Trigonal Tl2NbIO6 from first principles

This crystal was modelled from TlIO3 (R3m) by replacing 50% of the I by Nb in an ordered pattern.

Method
We optimised the atoms and lattice with plane-wave r2SCAN in our DFT code, keeping the symmetry. We then ran the hybrid HSE06 (VASP) on the result. For comparison we relaxed it with PBEsol (our DFT code).

Computing times, on virtual CPUs of a shared AMD EPYC server
Method | k-points | One run
r2SCAN (our DFT code) | 5×5×5 | 32 s on 1 CPU
PBEsol (our DFT code) | 5×5×5 | 22 s on 1 CPU
mBJ (VASP) | 5×5×5 | not given
DD-r2SCANH (VASP) | 3×3×3 | not given
HSE06 (VASP) | 3×3×3 | not given
HSE06+BSE (VASP) | 6×6×6 | not given
One run is the wall time to compute the 10-atom cell from scratch, at fixed geometry with those k-points, plus any analysis of its bands, orbitals and charges, which differs between methods. One run of DD-r2SCANH (VASP) leaves out the run for its permittivity. The time of a method with +BSE in its name includes its semilocal bands and screening, but not the run whose gap it borrows.

A machine-learned potential finds that this structure, once disturbed, distorts and gains at least 44 meV per atom. Spin-orbit coupling is left out of the properties listed below, though the crystal holds I and Tl. The formation energy's elemental references include the I2 molecule.

Structure
The crystal is trigonal (R3m). Its primitive cell in extended XYZ format, in Å:
10
Lattice="-6.0046 0 0 3.0023 5.2001 0 3.0023 1.7334 -5.1176" pbc="T T T"
O 1.597 2.545 -0.573
O 1.599 6.01 -2.94
O 0 5.311 -0.573
O 3.002 3.58 -2.94
O -1.597 2.545 -0.573
O 4.405 6.01 -2.94
Nb -3.002 1.733 -1.389
I 3.002 5.2 -3.839
Tl 3.002 5.2 -0.178
Tl 0 3.467 -2.573

Stability
At 0 K, r2SCAN finds no imaginary vibration at the zone centre, though PBEsol finds almost no stiffness against one strain.

Properties
Property | r2SCAN | HSE06 | PBEsol
Band gap (eV) | 3.17 | 3.80 | 2.57
Formation energy (eV/atom) | −1.353 | n/a | −1.294
Volume per atom (Å³) | 15.98 | n/a | 15.30
Mean static permittivity | 19.6 | n/a | 23.3
Harmonic-mean hole mass (m_e) | 0.78 | n/a | 0.67

In r2SCAN the valence edge is mainly O p and Tl s. mBJ in the program VASP disagrees on the harmonic-mean hole mass, giving 1.01 m_e. BEEF-vdW in the program VASP disagrees on the volume per atom, giving 17.16 Å³. Excitons were added by the Bethe-Salpeter equation (HSE06+BSE, in VASP), on r2SCAN bands moved rigidly to the gap of HSE06. A supercell's folded zone can make an indirect gap and its exciton count as direct. In tests, such excitons' binding energies lay 10 to 90% above those of published calculations. The ions are held still. In a polar crystal their screening weakens the real binding, at times severalfold if it is well under 1 eV. The equation's k-mesh and limited bands can put its refractive index 5% off, or 10% near the absorption edge. HSE06's gap is often 1 to 3 eV too narrow in a wide-gap crystal, and about 1 eV in a thin film, which puts the excitons too low by as much, and an index up to 15% too high. In HSE06+BSE, the lowest direct exciton's binding energy is 0.45 eV, the lowest bright exciton's energy is 3.37 eV and the mean refractive index at 589 nm is 2.49. The binding energy counts from the smallest direct gap, and that exciton is bright.